Relaxed structures: Ag2ZnSiO4

In Ag2ZnSiO4, a fraction x of the Si atoms was replaced by Sn. Every composition used one cell of 16 atoms with 2 of these sites, and the atoms and the lattice relaxed.

Ag2ZnSiO4 (Pc), relaxed in HSE06 (VASP):
{"group": "Pc", "cell": {"a": 5.472, "b": 5.543, "c": 8.817, "beta": 127.77}, "sites": [["Ag", "2a", 0.748, 0.3099, 0.2484], ["Ag", "2a", 0.9865, 0.1973, 0.9959], ["O", "2a", 0.1995, 0.2088, 0.5566], ["O", "2a", 0.3517, 0.4093, 0.2814], ["O", "2a", 0.5023, 0.1489, 0.9356], ["O", "2a", 0.9117, 0.2866, 0.7108], ["Si", "2a", 0.2404, 0.3083, 0.7458], ["Zn", "2a", 0.491, 0.1917, 0.4965]]}

Ag4Zn2SnSiO8 (P1), relaxed in PBEsol (VASP):
16
Lattice="5.4975 -0.0653 0.0864 -0.0639 5.628 -0.1507 -5.3333 -0.1275 6.9775" pbc="T T T"
Zn 2.733 4.574 0.046
O 0.793 4.309 0.242
O 3.848 3.903 1.475
Si -0.029 3.78 1.576
O 0.337 2.186 1.819
Ag 2.625 1.831 1.963
O 0.467 4.694 2.87
Zn 0.054 0.954 3.325
Ag 2.659 4.24 3.51
O -1.877 0.87 3.611
O 0.844 1.592 4.998
Ag 0.261 3.96 5.074
Sn -2.694 1.659 5.219
O -2.036 3.517 5.39
O -2.24 0.726 6.897
Ag 0.107 0.634 6.961

Ag4Zn2SnSiO8 (P1), relaxed in r2SCAN (VASP):
16
Lattice="5.5226 -0.0509 0.0605 -0.0491 5.6366 -0.1225 -5.3924 -0.1042 7.0944" pbc="T T T"
Zn 2.746 4.565 0.054
O 0.813 4.311 0.304
O 3.9 3.938 1.472
Si -0.014 3.81 1.633
Ag 2.673 1.817 1.921
O 0.343 2.23 1.909
O 0.449 4.727 2.923
Zn 0.025 0.975 3.383
Ag 2.692 4.285 3.497
O -1.898 0.92 3.703
O 0.842 1.579 5.058
Ag 0.203 3.985 5.18
Sn -2.732 1.678 5.303
O -2.134 3.542 5.493
O -2.281 0.726 6.958
Ag 0.096 0.726 7.112

Ag2ZnSnO4 (Pc), relaxed in PBEsol (VASP):
{"group": "Pc", "cell": {"a": 5.59, "b": 5.777, "c": 9.161, "beta": 127.02}, "sites": [["Ag", "2a", 0.0114, 0.1968, 0.5003], ["Ag", "2a", 0.2638, 0.2785, 0.2594], ["O", "2a", 0.1202, 0.1999, 0.9766], ["O", "2a", 0.4188, 0.3095, 0.7808], ["O", "2a", 0.6299, 0.1412, 0.538], ["O", "2a", 0.8073, 0.3511, 0.2184], ["Sn", "2a", 0.7454, 0.3234, 0.755], ["Zn", "2a", 0.4922, 0.1802, 0.0006]]}

Ag2ZnSnO4 (Pc), relaxed in r2SCAN (VASP):
{"group": "Pc", "cell": {"a": 5.612, "b": 5.805, "c": 9.26, "beta": 127.11}, "sites": [["Ag", "2a", 0.0066, 0.1939, 0.4995], ["Ag", "2a", 0.2651, 0.2795, 0.2585], ["O", "2a", 0.1205, 0.203, 0.9735], ["O", "2a", 0.4253, 0.3049, 0.7829], ["O", "2a", 0.6268, 0.1382, 0.541], ["O", "2a", 0.8041, 0.3563, 0.2176], ["Sn", "2a", 0.7457, 0.3208, 0.7545], ["Zn", "2a", 0.4949, 0.1838, 0.0015]]}
